Relaxed structures: Ni6InSb

One point defect at a time was put into Ni6InSb: Ni vacancy (site 1 of 2); In-on-Ni antisite (site 1 of 2); Sb-on-Ni antisite (site 1 of 2). The perfect cell has 24 atoms. Its lattice was held, and the atoms relaxed.

Ni6InSb (P-6m2), relaxed in PBEsol:
{"group": "P-6m2", "cell": {"a": 5.23, "c": 4.19}, "sites": [["In", "1a", 0, 0, 0], ["Ni", "3j", 0.5063, 0.0127, 0], ["Ni", "3k", 0.3496, 0.1748, 0.5], ["Sb", "1d", "1/3", "2/3", 0.5]]}

Ni6InSb (P-6m2), relaxed in r2SCAN+rVV10:
{"group": "P-6m2", "cell": {"a": 5.225, "c": 4.191}, "sites": [["In", "1a", 0, 0, 0], ["Ni", "3j", 0.5063, 0.0126, 0], ["Ni", "3k", 0.3497, 0.1749, 0.5], ["Sb", "1d", "1/3", "2/3", 0.5]]}

A neutral Ni vacancy (site 1 of 2) in Ni6InSb (P-6m2), 24-atom cell, relaxed in r2SCAN:
23
Lattice="-5.2462 0 -4.2054 2.6231 4.5433 -4.2054 2.6231 -4.5433 -4.2054" pbc="T T T"
In -2.573 -4.466 -8.42
In -0.042 -0.082 -8.401
Ni 2.629 0.046 -8.395
Ni -1.349 2.243 -8.426
Ni 1.336 2.209 -8.405
Ni -1.256 -3.762 -6.287
Ni 1.24 -3.735 -6.303
Ni -0.015 -1.6 -6.298
Sb -2.602 -1.531 -6.346
Sb 2.648 -1.524 -6.27
Ni -3.868 0.813 -6.318
Ni -1.392 0.794 -6.313
Ni 1.379 0.79 -6.313
Ni 3.894 0.781 -6.308
Ni -2.616 2.969 -6.33
Sb 0.002 3.028 -6.308
Ni 2.629 2.954 -6.303
Ni 1.227 -2.289 -4.198
In -0.011 0.006 -4.205
Ni -2.615 0.056 -4.211
Ni 2.596 0.082 -4.213
Ni -1.356 2.237 -4.2
Ni 1.378 2.282 -4.211

A neutral Ni vacancy (site 1 of 2) in Ni6InSb (P-6m2), 24-atom cell, relaxed in PBEsol:
23
Lattice="-5.2296 0 -4.1902 2.6148 4.529 -4.1902 2.6148 -4.529 -4.1902" pbc="T T T"
In -2.565 -4.45 -8.389
In -0.043 -0.083 -8.372
Ni 2.619 0.045 -8.365
Ni -1.344 2.239 -8.396
Ni 1.33 2.205 -8.375
Ni -1.252 -3.751 -6.263
Ni 1.238 -3.725 -6.281
Ni -0.013 -1.595 -6.275
Sb -2.591 -1.527 -6.329
Ni -3.855 0.809 -6.295
Ni -1.385 0.79 -6.29
Ni 1.372 0.785 -6.291
Ni 3.882 0.778 -6.285
Ni 2.621 2.948 -6.279
Ni -2.607 2.96 -6.307
Sb 0.002 3.018 -6.285
Sb 2.642 -1.521 -6.242
Ni 1.22 -2.284 -4.183
In -0.01 0.006 -4.19
Ni -2.606 0.058 -4.196
Ni 2.588 0.086 -4.198
Ni -1.353 2.228 -4.184
Ni 1.37 2.275 -4.195

A neutral Ni vacancy (site 1 of 2) in Ni6InSb (P-6m2), 24-atom cell, relaxed in r2SCAN+rVV10:
23
Lattice="-5.2254 0 -4.191 2.6127 4.5253 -4.191 2.6127 -4.5253 -4.191" pbc="T T T"
In -2.563 -4.447 -8.39
In -0.043 -0.082 -8.374
Ni 2.618 0.045 -8.366
Ni -1.343 2.236 -8.398
Ni 1.33 2.201 -8.377
Ni -1.251 -3.747 -6.266
Ni 1.237 -3.722 -6.281
Ni -0.014 -1.593 -6.278
Sb -2.59 -1.526 -6.329
Ni -3.853 0.808 -6.296
Ni -1.384 0.79 -6.292
Ni 1.371 0.785 -6.292
Ni 3.878 0.778 -6.287
Ni 2.618 2.945 -6.281
Ni -2.606 2.957 -6.307
Sb 0.002 3.015 -6.287
Sb 2.639 -1.519 -6.245
Ni 1.222 -2.281 -4.184
In -0.011 0.006 -4.191
Ni -2.606 0.058 -4.197
Ni 2.586 0.082 -4.198
Ni -1.353 2.228 -4.185
Ni 1.371 2.273 -4.196

A neutral In-on-Ni antisite (site 1 of 2) in Ni6InSb (P-6m2), 24-atom cell, relaxed in r2SCAN:
24
Lattice="-5.2462 0 -4.2054 2.6231 4.5433 -4.2054 2.6231 -4.5433 -4.2054" pbc="T T T"
Ni 1.307 0.776 -10.483
In -1.051 -2.422 -8.411
Ni -2.6 -0.022 -8.407
In 0.036 0.122 -8.361
Ni 2.623 0.119 -8.441
Ni -1.415 2.212 -8.381
Sb 2.558 -1.444 -6.412
Ni 1.207 -3.699 -6.329
Ni -0.028 -1.538 -6.256
Ni -1.439 0.805 -6.287
Ni 1.385 0.814 -6.278
Ni 3.883 0.787 -6.308
Ni 2.61 2.937 -6.338
Ni -2.641 3.024 -6.338
Sb 0.008 3.024 -6.308
Sb -2.717 -1.493 -6.204
Ni -1.205 2.313 -4.252
In 2.536 4.451 -4.255
Ni -1.223 -2.281 -4.196
Ni 1.342 -2.281 -4.209
Ni -2.605 -0.113 -4.158
In -0.008 0.005 -4.205
Ni 1.364 2.199 -4.215
Ni 1.318 0.794 -2.155

A neutral In-on-Ni antisite (site 1 of 2) in Ni6InSb (P-6m2), 24-atom cell, relaxed in PBEsol:
24
Lattice="-5.2296 0 -4.1902 2.6148 4.529 -4.1902 2.6148 -4.529 -4.1902" pbc="T T T"
Ni 1.306 0.773 -10.447
In -1.063 -2.405 -8.38
Ni -2.592 -0.019 -8.378
Ni 2.615 0.118 -8.412
In 0.037 0.118 -8.334
Ni -1.409 2.205 -8.349
Sb 2.549 -1.44 -6.393
Ni 1.211 -3.691 -6.305
Ni -1.428 0.796 -6.266
Ni 1.379 0.811 -6.257
Ni 3.873 0.783 -6.285
Ni 2.602 2.93 -6.314
Ni -2.631 3.011 -6.314
Sb 0.007 3.015 -6.285
Sb -2.708 -1.487 -6.178
Ni -0.026 -1.534 -6.235
Ni -1.221 -2.273 -4.181
Ni 1.335 -2.274 -4.193
In -0.006 0.003 -4.19
Ni 1.358 2.194 -4.2
Ni -1.212 2.297 -4.238
In 2.531 4.438 -4.237
Ni -2.595 -0.099 -4.142
Ni 1.316 0.789 -2.145

A neutral In-on-Ni antisite (site 1 of 2) in Ni6InSb (P-6m2), 24-atom cell, relaxed in r2SCAN+rVV10:
24
Lattice="-5.2254 0 -4.191 2.6127 4.5253 -4.191 2.6127 -4.5253 -4.191" pbc="T T T"
Ni 1.303 0.772 -10.448
In -1.057 -2.407 -8.382
Ni -2.589 -0.021 -8.379
Ni 2.614 0.117 -8.413
Ni -1.407 2.203 -8.351
In 0.038 0.119 -8.334
Sb 2.547 -1.439 -6.392
Ni 1.206 -3.687 -6.307
Ni -1.43 0.799 -6.266
Ni 1.378 0.811 -6.257
Ni 3.868 0.783 -6.287
Ni 2.6 2.927 -6.316
Ni -2.63 3.011 -6.316
Sb 0.007 3.013 -6.287
Sb -2.705 -1.486 -6.181
Ni -0.028 -1.532 -6.235
Ni -1.219 -2.272 -4.181
Ni 1.337 -2.273 -4.194
In -0.006 0.004 -4.191
Ni 1.358 2.191 -4.201
Ni -1.207 2.299 -4.238
In 2.528 4.433 -4.239
Ni -2.594 -0.104 -4.144
Ni 1.313 0.79 -2.147

A neutral Sb-on-Ni antisite (site 1 of 2) in Ni6InSb (P-6m2), 24-atom cell, relaxed in r2SCAN:
24
Lattice="-5.2462 0 -4.2054 2.6231 4.5433 -4.2054 2.6231 -4.5433 -4.2054" pbc="T T T"
Ni -0.025 -1.511 -10.517
Ni 2.603 0.136 -8.451
Sb -0.88 -2.521 -8.411
Ni -2.618 -0.015 -8.402
In 0.018 0.163 -8.367
Ni -1.439 2.221 -8.37
Sb 2.556 -1.424 -6.389
Ni -1.327 -3.766 -6.305
Ni 1.208 -3.682 -6.332
Ni -0.046 -1.522 -6.286
Ni -1.453 0.795 -6.284
Ni 1.372 0.82 -6.282
Ni 3.867 0.796 -6.308
Ni 2.599 2.945 -6.334
Sb 0.025 3.014 -6.308
Sb -2.735 -1.502 -6.227
Ni -1.138 2.349 -4.257
Ni -1.21 -2.279 -4.217
Ni 1.327 -2.268 -4.214
Ni -2.603 -0.189 -4.153
In -0.01 0.006 -4.205
Ni 1.369 2.187 -4.194
In 2.491 4.446 -4.249
Ni 1.295 0.801 -2.125

A neutral Sb-on-Ni antisite (site 1 of 2) in Ni6InSb (P-6m2), 24-atom cell, relaxed in PBEsol:
24
Lattice="-5.2296 0 -4.1902 2.6148 4.529 -4.1902 2.6148 -4.529 -4.1902" pbc="T T T"
Ni -0.022 -1.512 -10.48
Sb -0.94 -2.477 -8.38
Ni -2.6 -0.024 -8.376
Ni 2.598 0.134 -8.426
In 0.028 0.161 -8.339
Ni -1.432 2.212 -8.335
Sb 2.542 -1.421 -6.389
Ni -1.317 -3.754 -6.281
Ni 1.219 -3.675 -6.306
Ni -0.036 -1.522 -6.262
Ni -1.437 0.782 -6.265
Ni 1.371 0.816 -6.259
Ni 3.862 0.789 -6.285
Ni 2.593 2.934 -6.312
Sb 0.021 3.007 -6.285
Sb -2.728 -1.491 -6.182
Ni -1.169 2.32 -4.251
Ni -1.208 -2.265 -4.199
Ni 1.336 -2.266 -4.194
In -0.004 0.002 -4.19
Ni 1.357 2.179 -4.181
In 2.489 4.424 -4.232
Ni -2.594 -0.147 -4.13
Ni 1.3 0.792 -2.119

A neutral Sb-on-Ni antisite (site 1 of 2) in Ni6InSb (P-6m2), 24-atom cell, relaxed in r2SCAN+rVV10:
24
Lattice="-5.2254 0 -4.191 2.6127 4.5253 -4.191 2.6127 -4.5253 -4.191" pbc="T T T"
Ni -0.027 -1.509 -10.48
Sb -0.943 -2.473 -8.382
Ni -2.59 -0.035 -8.376
Ni 2.597 0.136 -8.429
In 0.031 0.164 -8.34
Ni -1.432 2.209 -8.335
Sb 2.539 -1.419 -6.396
Ni -1.319 -3.748 -6.284
Ni 1.214 -3.673 -6.308
Ni -0.039 -1.524 -6.264
Ni -1.437 0.785 -6.265
Ni 1.37 0.815 -6.259
Ni 3.855 0.791 -6.287
Ni 2.592 2.931 -6.314
Sb 0.02 3.005 -6.287
Sb -2.727 -1.489 -6.177
Ni -1.171 2.317 -4.252
Ni -1.204 -2.26 -4.198
Ni 1.348 -2.265 -4.197
In -0.001 0.001 -4.191
Ni 1.356 2.173 -4.184
In 2.486 4.417 -4.233
Ni -2.592 -0.145 -4.13
Ni 1.3 0.796 -2.118
